Relaxed structures: ZrTiO4

One point defect at a time was put into ZrTiO4: O vacancy (next to 2 Ti); Ti vacancy. The perfect cell has 24 atoms. Its lattice was held, and the atoms relaxed.

A neutral O vacancy (next to 2 Ti) in ZrTiO4 (Pmc21), 24-atom cell, relaxed in PBE (VASP):
23
Lattice="3.9021 0 6.1991 -3.9021 0 6.1991 0 -9.4362 0" pbc="T T T"
Zr -0.008 -8.259 0.018
O 0.027 -6.074 0.174
O -0.074 -9.269 1.674
O 0.025 -3.371 3.05
Zr 0.012 -1.182 3.106
O 1.951 -4.796 4.601
O -1.951 -4.63 4.713
O 0.051 -0.171 4.772
O -1.951 -7.676 6.05
O 1.951 -7.61 5.977
Zr 0.008 -8.259 6.217
Ti -1.951 -5.685 6.189
Ti 1.951 -5.664 6.183
O -0.027 -6.074 6.374
O 1.951 -4.703 7.749
O 0.074 -9.269 7.873
O -1.951 -1.781 9.015
O -0.025 -3.371 9.249
O 1.951 -1.803 9.238
Ti -1.951 -3.767 9.262
Ti 1.951 -3.764 9.29
Zr -0.012 -1.182 9.305
O -0.051 -0.171 10.971

A neutral Ti vacancy in ZrTiO4 (Pmc21), 24-atom cell, spin-polarized, relaxed in PBE (VASP):
23
Lattice="3.9021 0 6.1991 -3.9021 0 6.1991 0 -9.4362 0" pbc="T T T"
Zr -0.019 -8.29 0.287
O -0.032 -9.107 2.046
Zr 0.067 -1.165 3.388
O -0.438 -3.154 3.541
O -1.951 -5.567 3.846
O 1.951 -5.169 4.343
O 0.075 -0.248 5.136
Ti -1.951 -5.867 5.641
O 0.003 -6.088 5.943
Ti 1.951 -5.679 6.086
O -1.951 -7.712 6.331
Zr 0.019 -8.29 6.486
O 1.951 -7.598 6.526
O -1.951 -4.407 6.705
O 1.951 -4.372 7.341
O 0.032 -9.107 8.245
O 1.951 -1.462 8.937
Ti 1.951 -3.973 9.144
O -1.951 -1.572 9.139
Zr -0.067 -1.165 9.587
O 0.438 -3.154 9.74
O -0.075 -0.248 11.336
O -0.003 -6.088 12.143
